Relaxed structures from a DFT study of Mg on W's site in WSe2 (P63/mmc)

They can include metastable forms and reference structures, such as a clean host or a free molecule. Learned potentials proposed many of the starting structures, and made any amorphous part.

A periodic cell (MgSe36W17, charge -2), relaxed in r2SCAN+rVV10:
54
Lattice="9.9001 0 0 4.95 8.5737 0 0 0 13.1509" pbc="T T T"
Se 1.728 0.889 1.617
Se 8.162 0.897 1.622
Se 4.935 0.95 1.614
Se 3.308 3.825 1.631
Se 6.624 3.817 1.636
Se 9.888 3.898 1.621
Se 4.962 6.712 1.647
Se 8.287 6.678 1.57
Se 11.529 6.658 1.588
W 3.34 1.919 3.283
W 6.525 1.9 3.284
Mg 9.904 1.908 3.289
W 4.963 4.781 3.284
W 11.57 4.815 3.284
W 8.244 4.864 3.283
W 6.709 7.561 3.283
W 9.891 7.596 3.282
W 13.119 7.553 3.282
Se 1.73 0.887 4.949
Se 8.161 0.894 4.947
Se 3.307 3.825 4.936
Se 6.624 3.817 4.93
Se 4.962 6.712 4.92
Se 4.935 0.948 4.952
Se 9.889 3.901 4.95
Se 8.287 6.679 4.995
Se 11.53 6.658 4.977
Se 3.297 1.905 8.195
Se 6.599 1.903 8.194
Se 9.898 1.904 8.195
Se 4.949 4.763 8.197
Se 8.25 4.761 8.194
Se 11.547 4.76 8.192
Se 6.598 7.621 8.196
Se 9.899 7.624 8.2
Se 13.197 7.622 8.194
W 1.656 0.957 9.86
W 4.954 0.963 9.861
W 8.253 0.956 9.86
W 3.302 3.814 9.86
W 6.606 3.813 9.86
W 9.905 3.816 9.86
W 4.954 6.675 9.86
W 8.252 6.671 9.86
W 11.559 6.669 9.86
Se 3.296 1.903 11.529
Se 6.6 1.902 11.528
Se 9.898 1.904 11.525
Se 4.949 4.762 11.523
Se 8.249 4.76 11.525
Se 11.548 4.76 11.526
Se 6.599 7.622 11.526
Se 9.901 7.619 11.521
Se 13.198 7.622 11.527

A periodic cell (MgSe36W17, charge -2, atomic moments summing to 1.7 μB), relaxed in r2SCAN+rVV10:
54
Lattice="9.9001 0 0 4.95 8.5737 0 0 0 13.1509" pbc="T T T"
Se 1.732 0.896 1.609
Se 4.966 0.935 1.568
Se 8.2 0.925 1.624
Se 6.613 3.81 1.643
Se 9.893 3.923 1.607
Se 4.954 6.676 1.641
Se 8.275 6.689 1.582
Se 11.54 6.701 1.574
Se 3.262 3.789 1.663
W 3.392 1.831 3.285
W 6.515 1.875 3.283
Mg 9.928 1.93 3.286
W 4.94 4.755 3.284
W 8.226 4.86 3.284
W 11.533 4.881 3.283
W 6.663 7.551 3.284
W 9.908 7.631 3.284
W 13.141 7.561 3.286
Se 8.2 0.922 4.945
Se 3.261 3.791 4.905
Se 6.614 3.81 4.923
Se 4.954 6.675 4.929
Se 1.734 0.895 4.959
Se 4.969 0.933 5
Se 9.893 3.922 4.963
Se 8.276 6.688 4.986
Se 11.54 6.698 4.994
Se 3.297 1.903 8.194
Se 6.6 1.902 8.194
Se 9.898 1.905 8.194
Se 4.947 4.762 8.196
Se 8.248 4.76 8.194
Se 11.546 4.76 8.193
Se 6.596 7.62 8.195
Se 9.898 7.622 8.2
Se 13.199 7.623 8.192
W 1.655 0.956 9.859
W 4.954 0.961 9.861
W 8.255 0.957 9.86
W 3.302 3.813 9.86
W 6.604 3.813 9.86
W 9.904 3.816 9.86
W 4.953 6.673 9.86
W 8.251 6.671 9.86
W 11.558 6.671 9.858
Se 3.296 1.902 11.527
Se 6.602 1.902 11.527
Se 9.899 1.904 11.525
Se 4.948 4.76 11.524
Se 8.248 4.76 11.524
Se 11.548 4.761 11.525
Se 6.597 7.621 11.525
Se 9.9 7.618 11.52
Se 13.198 7.622 11.525

A periodic cell (MgSe36W17), relaxed in r2SCAN+rVV10:
54
Lattice="9.9001 0 0 4.95 8.5737 0 0 0 13.1509" pbc="T T T"
Se 8.295 6.697 1.544
Se 1.768 0.863 1.608
Se 4.985 0.94 1.588
Se 8.227 0.935 1.63
Se 6.621 3.815 1.64
Se 9.886 3.969 1.611
Se 4.962 6.673 1.633
Se 11.557 6.714 1.586
Se 3.246 3.781 1.672
W 3.386 1.812 3.288
W 6.552 1.891 3.286
Mg 9.958 1.944 3.288
W 4.945 4.756 3.287
W 8.194 4.909 3.29
W 11.517 4.892 3.286
W 6.687 7.498 3.284
W 9.912 7.631 3.287
W 13.174 7.575 3.289
Se 8.228 0.933 4.946
Se 3.246 3.781 4.903
Se 6.62 3.813 4.936
Se 4.964 6.673 4.94
Se 1.767 0.865 4.962
Se 4.987 0.939 4.987
Se 9.885 3.969 4.966
Se 8.293 6.7 5.031
Se 11.556 6.711 4.988
Se 3.31 1.91 8.201
Se 6.611 1.911 8.201
Se 9.912 1.911 8.2
Se 4.957 4.767 8.203
Se 8.259 4.768 8.202
Se 11.56 4.768 8.199
Se 6.609 7.627 8.204
Se 9.912 7.63 8.206
Se 13.211 7.628 8.201
W 1.667 0.964 9.864
W 4.967 0.969 9.863
W 8.269 0.965 9.863
W 3.315 3.82 9.862
W 6.616 3.821 9.863
W 9.917 3.823 9.861
W 4.965 6.679 9.862
W 8.265 6.679 9.862
W 11.571 6.678 9.862
Se 3.309 1.91 11.525
Se 6.612 1.91 11.524
Se 9.911 1.912 11.524
Se 4.957 4.766 11.522
Se 8.261 4.768 11.521
Se 11.56 4.769 11.524
Se 6.609 7.626 11.523
Se 9.914 7.627 11.518
Se 13.211 7.628 11.523

A periodic cell (MgSe36W17, atomic moments summing to 1.7 μB), relaxed in r2SCAN+rVV10:
54
Lattice="9.9001 0 0 4.95 8.5737 0 0 0 13.1509" pbc="T T T"
Se 1.731 0.882 1.603
Se 4.953 0.947 1.611
Se 8.182 0.907 1.606
Se 3.291 3.809 1.643
Se 6.624 3.807 1.641
Se 9.88 3.921 1.607
Se 4.958 6.69 1.637
Se 8.278 6.687 1.572
Se 11.537 6.675 1.6
W 3.336 1.877 3.283
W 6.547 1.882 3.29
Mg 9.914 1.917 3.285
W 4.954 4.766 3.284
W 11.541 4.819 3.286
W 8.245 4.862 3.286
W 6.68 7.563 3.283
W 9.896 7.618 3.284
W 13.146 7.58 3.279
Se 3.29 3.809 4.926
Se 6.623 3.81 4.933
Se 4.956 6.692 4.928
Se 1.727 0.88 4.963
Se 4.946 0.945 4.96
Se 8.18 0.91 4.964
Se 9.883 3.925 4.965
Se 8.278 6.688 4.997
Se 11.542 6.68 4.967
Se 3.298 1.903 8.199
Se 6.598 1.901 8.198
Se 9.899 1.903 8.198
Se 4.948 4.761 8.201
Se 8.249 4.761 8.198
Se 11.548 4.76 8.197
Se 6.598 7.62 8.2
Se 9.899 7.621 8.203
Se 13.199 7.621 8.198
W 1.655 0.957 9.861
W 4.955 0.961 9.86
W 8.255 0.957 9.859
W 3.303 3.814 9.859
W 6.605 3.813 9.858
W 9.905 3.816 9.858
W 4.954 6.674 9.861
W 8.252 6.672 9.859
W 11.558 6.671 9.859
Se 3.296 1.904 11.523
Se 6.599 1.903 11.521
Se 9.898 1.905 11.521
Se 4.948 4.761 11.518
Se 8.248 4.761 11.519
Se 11.547 4.762 11.52
Se 6.598 7.621 11.521
Se 9.9 7.62 11.517
Se 13.197 7.621 11.521

A periodic cell (MgSe36W17, charge +2), relaxed in r2SCAN+rVV10:
54
Lattice="9.9001 0 0 4.95 8.5737 0 0 0 13.1509" pbc="T T T"
Se 8.28 6.689 1.548
Se 1.744 0.871 1.597
Se 4.983 0.944 1.602
Se 8.222 0.919 1.611
Se 6.616 3.799 1.645
Se 9.869 3.932 1.606
Se 4.96 6.672 1.626
Se 11.537 6.683 1.589
Se 3.26 3.784 1.658
W 3.35 1.827 3.278
W 6.555 1.876 3.312
Mg 9.933 1.933 3.289
W 4.946 4.757 3.284
W 8.211 4.894 3.287
W 11.51 4.853 3.288
W 6.686 7.522 3.281
W 9.903 7.627 3.284
W 13.154 7.589 3.258
Se 3.253 3.792 4.908
Se 6.614 3.816 4.941
Se 4.947 6.681 4.925
Se 1.727 0.869 4.962
Se 4.95 0.94 4.975
Se 8.207 0.937 4.96
Se 9.88 3.949 4.973
Se 8.278 6.692 5.019
Se 11.555 6.707 4.969
Se 3.301 1.902 8.203
Se 6.599 1.898 8.202
Se 9.899 1.901 8.201
Se 4.946 4.76 8.205
Se 8.25 4.761 8.201
Se 11.547 4.76 8.199
Se 6.597 7.617 8.204
Se 9.898 7.621 8.208
Se 13.202 7.621 8.202
W 1.655 0.957 9.861
W 4.956 0.96 9.863
W 8.254 0.956 9.859
W 3.3 3.811 9.86
W 6.606 3.813 9.856
W 9.905 3.816 9.858
W 4.954 6.675 9.864
W 8.249 6.669 9.86
W 11.557 6.673 9.858
Se 3.295 1.903 11.521
Se 6.602 1.906 11.518
Se 9.897 1.906 11.518
Se 4.946 4.761 11.514
Se 8.246 4.762 11.515
Se 11.548 4.764 11.516
Se 6.599 7.622 11.517
Se 9.899 7.619 11.512
Se 13.194 7.623 11.518

A periodic cell (MgSe36W17, charge -1, atomic moments summing to 0.8 μB), relaxed in r2SCAN+rVV10:
54
Lattice="9.9001 0 0 4.95 8.5737 0 0 0 13.1509" pbc="T T T"
Se 1.744 0.875 1.611
Se 4.955 0.941 1.594
Se 8.187 0.915 1.626
Se 6.619 3.81 1.639
Se 9.882 3.932 1.614
Se 4.956 6.691 1.638
Se 8.284 6.686 1.558
Se 11.535 6.684 1.588
Se 3.275 3.8 1.653
W 3.366 1.859 3.284
W 6.528 1.887 3.285
Mg 9.93 1.927 3.286
W 4.951 4.767 3.284
W 8.215 4.884 3.286
W 11.539 4.852 3.284
W 6.69 7.528 3.282
W 9.893 7.616 3.284
W 13.141 7.565 3.283
Se 8.187 0.913 4.944
Se 3.275 3.801 4.915
Se 6.618 3.81 4.93
Se 4.957 6.691 4.929
Se 1.744 0.874 4.955
Se 4.955 0.939 4.975
Se 9.882 3.933 4.958
Se 8.283 6.688 5.01
Se 11.536 6.683 4.979
Se 3.297 1.904 8.197
Se 6.599 1.903 8.197
Se 9.898 1.903 8.196
Se 4.947 4.761 8.199
Se 8.248 4.761 8.197
Se 11.547 4.76 8.195
Se 6.597 7.621 8.199
Se 9.899 7.623 8.202
Se 13.198 7.622 8.196
W 1.655 0.957 9.86
W 4.954 0.962 9.861
W 8.254 0.957 9.86
W 3.302 3.813 9.86
W 6.604 3.813 9.86
W 9.905 3.816 9.859
W 4.953 6.673 9.859
W 8.252 6.671 9.86
W 11.558 6.67 9.859
Se 3.296 1.903 11.525
Se 6.6 1.902 11.524
Se 9.898 1.904 11.523
Se 4.947 4.76 11.521
Se 8.248 4.76 11.521
Se 11.548 4.761 11.522
Se 6.597 7.62 11.523
Se 9.901 7.619 11.518
Se 13.198 7.621 11.523

A periodic cell (MgSe36W17, charge -1, atomic moments summing to 2.5 μB), relaxed in r2SCAN+rVV10:
54
Lattice="9.9001 0 0 4.95 8.5737 0 0 0 13.1509" pbc="T T T"
Se 1.722 0.895 1.599
Se 4.962 0.942 1.596
Se 8.201 0.922 1.605
Se 3.278 3.801 1.649
Se 6.614 3.811 1.643
Se 9.887 3.913 1.598
Se 4.955 6.679 1.643
Se 8.272 6.686 1.589
Se 11.544 6.689 1.594
W 3.353 1.855 3.284
W 6.542 1.876 3.285
Mg 9.919 1.923 3.286
W 4.942 4.756 3.284
W 8.247 4.843 3.284
W 11.532 4.837 3.285
W 6.663 7.578 3.284
W 9.905 7.625 3.284
W 13.146 7.583 3.284
Se 3.278 3.8 4.92
Se 6.614 3.811 4.926
Se 4.954 6.679 4.926
Se 1.723 0.893 4.97
Se 4.961 0.941 4.973
Se 8.2 0.922 4.964
Se 9.888 3.913 4.972
Se 8.272 6.685 4.979
Se 11.545 6.69 4.974
Se 3.298 1.903 8.197
Se 6.599 1.902 8.196
Se 9.899 1.904 8.196
Se 4.947 4.762 8.198
Se 8.249 4.761 8.196
Se 11.547 4.761 8.195
Se 6.597 7.62 8.198
Se 9.898 7.621 8.201
Se 13.199 7.622 8.196
W 1.655 0.957 9.86
W 4.955 0.961 9.86
W 8.255 0.957 9.859
W 3.303 3.814 9.859
W 6.604 3.813 9.859
W 9.905 3.816 9.859
W 4.954 6.673 9.86
W 8.251 6.671 9.859
W 11.558 6.671 9.859
Se 3.296 1.903 11.524
Se 6.601 1.903 11.524
Se 9.899 1.904 11.523
Se 4.948 4.761 11.521
Se 8.248 4.76 11.521
Se 11.548 4.762 11.522
Se 6.598 7.621 11.523
Se 9.899 7.619 11.518
Se 13.198 7.622 11.523

A periodic cell (MgSe36W17, charge +1, atomic moments summing to 0.9 μB), relaxed in r2SCAN+rVV10:
54
Lattice="9.9001 0 0 4.95 8.5737 0 0 0 13.1509" pbc="T T T"
Se 8.293 6.696 1.548
Se 1.761 0.862 1.601
Se 4.988 0.946 1.602
Se 8.228 0.929 1.616
Se 6.622 3.812 1.64
Se 9.88 3.958 1.605
Se 4.966 6.673 1.629
Se 11.556 6.702 1.594
Se 3.26 3.785 1.667
W 3.364 1.823 3.288
W 6.566 1.891 3.297
Mg 9.952 1.941 3.287
W 4.95 4.758 3.287
W 8.206 4.901 3.291
W 11.515 4.866 3.287
W 6.687 7.511 3.282
W 9.913 7.63 3.287
W 13.177 7.587 3.278
Se 3.256 3.791 4.907
Se 6.621 3.818 4.942
Se 4.962 6.677 4.937
Se 1.753 0.864 4.969
Se 4.978 0.944 4.977
Se 8.225 0.936 4.959
Se 9.882 3.965 4.974
Se 8.29 6.701 5.026
Se 11.562 6.71 4.975
Se 3.311 1.908 8.204
Se 6.611 1.907 8.204
Se 9.912 1.909 8.203
Se 4.958 4.767 8.207
Se 8.261 4.768 8.203
Se 11.559 4.767 8.201
Se 6.61 7.626 8.206
Se 9.911 7.629 8.21
Se 13.213 7.628 8.203
W 1.668 0.964 9.864
W 4.968 0.969 9.864
W 8.268 0.965 9.862
W 3.314 3.82 9.862
W 6.618 3.821 9.86
W 9.918 3.824 9.861
W 4.967 6.681 9.864
W 8.264 6.679 9.862
W 11.571 6.679 9.861
Se 3.308 1.91 11.524
Se 6.613 1.912 11.522
Se 9.91 1.913 11.522
Se 4.958 4.767 11.518
Se 8.26 4.769 11.519
Se 11.56 4.77 11.52
Se 6.61 7.628 11.522
Se 9.912 7.626 11.516
Se 13.208 7.629 11.521

A periodic cell (MgSe36W17, charge +1, atomic moments summing to 2.5 μB), relaxed in r2SCAN+rVV10:
54
Lattice="9.9001 0 0 4.95 8.5737 0 0 0 13.1509" pbc="T T T"
Se 1.74 0.874 1.605
Se 4.948 0.944 1.601
Se 8.192 0.912 1.636
Se 3.302 3.813 1.643
Se 6.634 3.817 1.636
Se 9.893 3.94 1.605
Se 4.966 6.69 1.639
Se 8.292 6.693 1.574
Se 11.545 6.683 1.593
W 3.349 1.888 3.29
W 6.543 1.895 3.282
Mg 9.966 1.955 3.288
W 4.966 4.769 3.287
W 11.558 4.826 3.286
W 8.253 4.87 3.288
W 6.69 7.561 3.285
W 9.91 7.625 3.287
W 13.156 7.564 3.292
Se 8.194 0.91 4.94
Se 3.301 3.817 4.933
Se 6.632 3.813 4.934
Se 4.971 6.69 4.938
Se 1.747 0.878 4.965
Se 4.958 0.946 4.973
Se 9.884 3.938 4.972
Se 8.29 6.696 5
Se 11.538 6.677 4.982
Se 3.31 1.912 8.204
Se 6.612 1.909 8.203
Se 9.908 1.91 8.203
Se 4.959 4.769 8.204
Se 8.259 4.768 8.205
Se 11.561 4.769 8.204
Se 6.608 7.625 8.206
Se 9.91 7.627 8.208
Se 13.21 7.628 8.202
W 1.666 0.968 9.863
W 4.97 0.967 9.861
W 8.264 0.961 9.863
W 3.316 3.821 9.863
W 6.617 3.822 9.862
W 9.92 3.821 9.862
W 4.967 6.68 9.863
W 8.264 6.678 9.862
W 11.57 6.681 9.864
Se 3.311 1.91 11.521
Se 6.612 1.909 11.522
Se 9.909 1.91 11.521
Se 4.96 4.767 11.521
Se 8.259 4.767 11.519
Se 11.562 4.768 11.521
Se 6.609 7.625 11.52
Se 9.91 7.626 11.517
Se 13.209 7.628 11.523

A periodic cell (MgSe36W17, charge -4), relaxed in r2SCAN+rVV10:
54
Lattice="9.9001 0 0 4.95 8.5737 0 0 0 13.1509" pbc="T T T"
Se 1.708 0.912 1.606
Se 4.962 0.937 1.556
Se 8.193 0.92 1.6
Se 3.274 3.795 1.641
Se 6.606 3.812 1.622
Se 9.896 3.894 1.599
Se 4.956 6.67 1.63
Se 8.265 6.682 1.593
Se 11.545 6.693 1.565
W 3.389 1.844 3.276
W 6.504 1.883 3.271
Mg 9.902 1.905 3.274
W 4.946 4.758 3.275
W 8.242 4.834 3.27
W 11.54 4.865 3.273
W 13.143 7.546 3.279
W 6.651 7.572 3.279
W 9.911 7.63 3.275
Se 1.714 0.909 4.948
Se 8.198 0.918 4.946
Se 3.274 3.796 4.908
Se 6.611 3.812 4.917
Se 9.895 3.883 4.943
Se 4.955 6.665 4.93
Se 4.966 0.937 4.993
Se 8.267 6.679 4.957
Se 11.543 6.689 4.987
Se 3.299 1.904 8.175
Se 6.604 1.9 8.173
Se 9.902 1.907 8.18
Se 4.951 4.763 8.17
Se 8.246 4.761 8.176
Se 11.55 4.761 8.175
Se 6.595 7.615 8.175
Se 9.902 7.622 8.181
Se 13.199 7.625 8.169
W 1.659 0.949 9.845
W 4.954 0.962 9.848
W 8.252 0.954 9.847
W 3.306 3.813 9.847
W 6.6 3.806 9.847
W 9.902 3.822 9.85
W 4.947 6.67 9.848
W 8.247 6.668 9.848
W 11.559 6.667 9.847
Se 3.298 1.904 11.521
Se 6.604 1.9 11.525
Se 9.903 1.905 11.515
Se 4.952 4.762 11.524
Se 8.242 4.761 11.518
Se 11.551 4.762 11.519
Se 6.597 7.619 11.519
Se 9.902 7.621 11.513
Se 13.199 7.625 11.52

A periodic cell (MgSe36W17, charge -3, atomic moments summing to 0.8 μB), relaxed in r2SCAN+rVV10:
54
Lattice="9.9001 0 0 4.95 8.5737 0 0 0 13.1509" pbc="T T T"
Se 1.716 0.897 1.619
Se 4.946 0.943 1.597
Se 8.18 0.915 1.632
Se 3.286 3.811 1.645
Se 6.606 3.817 1.64
Se 9.884 3.895 1.615
Se 8.276 6.677 1.587
Se 11.529 6.673 1.587
Se 4.952 6.696 1.656
W 3.357 1.885 3.288
W 6.511 1.895 3.289
Mg 9.913 1.921 3.295
W 4.945 4.768 3.29
W 8.231 4.849 3.287
W 11.549 4.835 3.288
W 6.687 7.563 3.29
W 9.892 7.606 3.288
W 13.115 7.554 3.292
Se 3.284 3.811 4.932
Se 6.609 3.817 4.933
Se 4.954 6.694 4.928
Se 1.722 0.895 4.96
Se 4.944 0.941 4.98
Se 8.179 0.91 4.951
Se 9.885 3.893 4.961
Se 8.276 6.676 4.989
Se 11.527 6.668 4.992
Se 3.297 1.904 8.187
Se 6.601 1.901 8.186
Se 9.899 1.906 8.189
Se 4.948 4.764 8.188
Se 8.249 4.761 8.188
Se 11.547 4.761 8.185
Se 6.597 7.62 8.188
Se 9.899 7.623 8.194
Se 13.198 7.624 8.184
W 1.657 0.955 9.855
W 4.954 0.964 9.857
W 8.253 0.956 9.855
W 3.302 3.813 9.856
W 6.605 3.812 9.855
W 9.904 3.819 9.857
W 4.953 6.675 9.856
W 8.25 6.67 9.856
W 11.56 6.669 9.855
Se 3.296 1.903 11.527
Se 6.602 1.901 11.527
Se 9.9 1.904 11.522
Se 4.949 4.762 11.523
Se 8.246 4.76 11.524
Se 11.548 4.761 11.525
Se 6.598 7.622 11.525
Se 9.901 7.62 11.519
Se 13.198 7.624 11.525

A periodic cell (MgSe76W37, charge -1, atomic moments summing to 0.9 μB), relaxed in r2SCAN+rVV10:
114
Lattice="-11.5501 -8.5737 0 -13.2001 5.7158 0 -6.6001 0 -13.1509" pbc="T T T"
Se -16.403 -7.689 -11.536
Se -24.735 -4.776 -11.529
Se -21.438 -4.778 -11.512
Se -14.896 -4.788 -11.498
Se -18.161 -4.651 -11.526
Se -26.351 -1.938 -11.545
Se -23.09 -1.912 -11.529
Se -13.233 -1.926 -11.53
Se -9.967 -1.949 -11.544
Se -19.817 -1.849 -11.537
Se -16.507 -1.845 -11.549
Se -24.78 0.931 -11.53
Se -11.608 0.926 -11.54
Se -8.352 0.889 -11.524
Se -21.472 0.969 -11.532
Se -18.17 0.978 -11.528
Se -14.86 0.951 -11.534
Se -19.815 3.841 -11.503
Se -16.463 3.774 -11.546
Mg -18.144 -6.67 -9.863
W -14.763 -6.731 -9.864
W -26.384 -3.832 -9.863
W -23.092 -3.818 -9.863
W -13.226 -3.827 -9.863
W -19.828 -3.723 -9.863
W -16.521 -3.698 -9.863
W -24.74 -0.969 -9.863
W -11.591 -0.976 -9.863
W -8.36 -1.009 -9.864
W -21.462 -0.925 -9.863
W -18.157 -0.923 -9.863
W -14.862 -0.942 -9.863
W -23.14 1.886 -9.864
W -19.825 1.921 -9.864
W -16.498 1.897 -9.863
W -13.221 1.894 -9.863
W -9.992 1.869 -9.863
W -18.074 4.696 -9.864
Se -16.403 -7.69 -8.192
Se -21.438 -4.778 -8.214
Se -14.895 -4.789 -8.228
Se -11.58 -4.785 -8.197
Se -18.16 -4.651 -8.2
Se -26.351 -1.938 -8.182
Se -23.09 -1.912 -8.198
Se -13.232 -1.926 -8.196
Se -9.966 -1.949 -8.183
Se -19.817 -1.849 -8.19
Se -16.506 -1.845 -8.178
Se -11.608 0.926 -8.187
Se -8.352 0.89 -8.203
Se -21.472 0.969 -8.195
Se -18.17 0.978 -8.199
Se -14.86 0.951 -8.193
Se -19.815 3.841 -8.224
Se -16.463 3.775 -8.181
Se -13.185 3.798 -8.198
Se -18.149 -6.668 -4.959
Se -14.847 -6.668 -4.953
Se -23.099 -3.809 -4.95
Se -19.801 -3.809 -4.954
Se -16.498 -3.81 -4.955
Se -18.15 -0.953 -4.952
Se -14.849 -0.953 -4.95
Se -11.55 -0.953 -4.951
Se -8.25 -0.953 -4.956
Se -4.949 -0.953 -4.954
Se -19.8 1.907 -4.953
Se -16.5 1.906 -4.951
Se -13.2 1.907 -4.951
Se -9.9 1.907 -4.955
Se -11.549 -6.668 -4.946
Se -13.199 -3.812 -4.95
Se -9.901 -3.812 -4.949
Se -21.452 -0.953 -4.95
Se -14.85 4.766 -4.949
W -13.2 -7.62 -3.283
W -21.45 -4.762 -3.288
W -18.149 -4.762 -3.292
W -14.849 -4.763 -3.287
W -11.55 -4.763 -3.282
W -8.249 -4.763 -3.288
W -23.099 -1.905 -3.283
W -19.8 -1.904 -3.288
W -16.499 -1.906 -3.289
W -13.199 -1.906 -3.287
W -9.899 -1.905 -3.288
W -6.6 -1.905 -3.289
W -18.15 0.953 -3.289
W -14.849 0.953 -3.287
W -11.55 0.954 -3.288
W -8.249 0.953 -3.294
W -4.948 0.953 -3.292
W -16.5 3.812 -3.287
W -13.199 3.812 -3.287
Se -14.852 -6.668 -1.622
Se -11.549 -6.668 -1.616
Se -23.099 -3.811 -1.62
Se -19.799 -3.811 -1.626
Se -16.5 -3.811 -1.625
Se -13.2 -3.81 -1.62
Se -9.898 -3.809 -1.621
Se -6.6 -3.81 -1.624
Se -21.448 -0.952 -1.62
Se -18.149 -0.953 -1.625
Se -14.85 -0.953 -1.624
Se -11.549 -0.952 -1.624
Se -8.249 -0.95 -1.627
Se -4.95 -0.951 -1.625
Se -16.5 1.906 -1.624
Se -13.199 1.907 -1.623
Se -9.898 1.905 -1.627
Se -6.6 1.906 -1.629
Se -14.85 4.763 -1.62

A periodic cell (MgSe76W37, charge +1, atomic moments summing to 0.9 μB), relaxed in r2SCAN+rVV10:
114
Lattice="-11.5501 -8.5737 0 -13.2001 5.7158 0 -6.6001 0 -13.1509" pbc="T T T"
Se -26.328 -1.939 -11.553
Se -16.491 -1.826 -11.556
Se -16.386 -7.686 -11.537
Se -24.726 -4.774 -11.533
Se -21.417 -4.774 -11.506
Se -14.905 -4.794 -11.487
Se -18.151 -4.619 -11.531
Se -23.082 -1.911 -11.53
Se -13.218 -1.929 -11.533
Se -9.947 -1.944 -11.541
Se -19.808 -1.83 -11.545
Se -24.772 0.936 -11.535
Se -11.601 0.928 -11.545
Se -8.336 0.901 -11.529
Se -21.466 0.97 -11.535
Se -18.162 0.982 -11.527
Se -14.847 0.955 -11.533
Se -19.802 3.834 -11.517
Se -16.455 3.777 -11.548
W -14.745 -6.767 -9.865
Mg -18.136 -6.657 -9.864
W -26.372 -3.826 -9.863
W -23.082 -3.819 -9.863
W -13.217 -3.829 -9.863
W -19.814 -3.688 -9.862
W -16.525 -3.663 -9.862
W -24.731 -0.959 -9.863
W -11.578 -0.968 -9.864
W -8.326 -1.005 -9.864
W -21.455 -0.925 -9.863
W -18.145 -0.919 -9.863
W -14.844 -0.944 -9.863
W -9.977 1.848 -9.864
W -23.128 1.886 -9.863
W -19.819 1.927 -9.863
W -16.489 1.905 -9.863
W -13.207 1.902 -9.864
W -18.079 4.686 -9.862
Se -16.387 -7.687 -8.192
Se -21.417 -4.775 -8.22
Se -14.904 -4.795 -8.239
Se -11.572 -4.779 -8.191
Se -18.149 -4.62 -8.193
Se -26.329 -1.938 -8.173
Se -23.082 -1.91 -8.196
Se -13.217 -1.929 -8.193
Se -9.947 -1.943 -8.186
Se -19.809 -1.83 -8.181
Se -16.49 -1.825 -8.169
Se -11.601 0.927 -8.183
Se -8.336 0.901 -8.2
Se -21.466 0.971 -8.192
Se -18.161 0.983 -8.198
Se -14.847 0.955 -8.194
Se -19.803 3.834 -8.21
Se -16.454 3.777 -8.177
Se -13.176 3.799 -8.193
Se -18.148 -6.668 -4.957
Se -14.847 -6.67 -4.951
Se -19.8 -3.809 -4.952
Se -16.498 -3.81 -4.953
Se -13.2 -3.812 -4.95
Se -14.849 -0.952 -4.95
Se -11.549 -0.952 -4.95
Se -8.249 -0.953 -4.953
Se -4.949 -0.954 -4.951
Se -9.901 1.906 -4.953
Se -11.549 -6.668 -4.946
Se -23.098 -3.809 -4.95
Se -9.9 -3.81 -4.949
Se -21.451 -0.952 -4.949
Se -18.149 -0.952 -4.949
Se -19.8 1.908 -4.95
Se -16.5 1.906 -4.949
Se -13.2 1.907 -4.949
Se -14.85 4.765 -4.948
W -13.199 -7.62 -3.284
W -21.45 -4.762 -3.288
W -18.148 -4.764 -3.291
W -14.849 -4.764 -3.288
W -11.549 -4.763 -3.284
W -8.25 -4.763 -3.288
W -23.099 -1.905 -3.284
W -19.799 -1.904 -3.288
W -16.498 -1.906 -3.287
W -13.2 -1.906 -3.288
W -9.899 -1.905 -3.289
W -6.6 -1.905 -3.287
W -18.15 0.954 -3.288
W -14.85 0.952 -3.287
W -11.55 0.954 -3.287
W -8.249 0.953 -3.292
W -4.949 0.953 -3.29
W -16.5 3.811 -3.286
W -13.199 3.812 -3.287
Se -14.851 -6.669 -1.623
Se -11.548 -6.667 -1.619
Se -23.099 -3.811 -1.623
Se -19.799 -3.811 -1.627
Se -16.499 -3.812 -1.626
Se -13.201 -3.81 -1.624
Se -9.899 -3.809 -1.623
Se -6.602 -3.811 -1.624
Se -21.448 -0.952 -1.623
Se -18.149 -0.953 -1.626
Se -14.85 -0.953 -1.625
Se -11.55 -0.952 -1.627
Se -8.25 -0.95 -1.627
Se -4.95 -0.951 -1.625
Se -16.5 1.905 -1.624
Se -13.2 1.908 -1.625
Se -9.899 1.905 -1.627
Se -6.6 1.906 -1.629
Se -14.85 4.763 -1.621
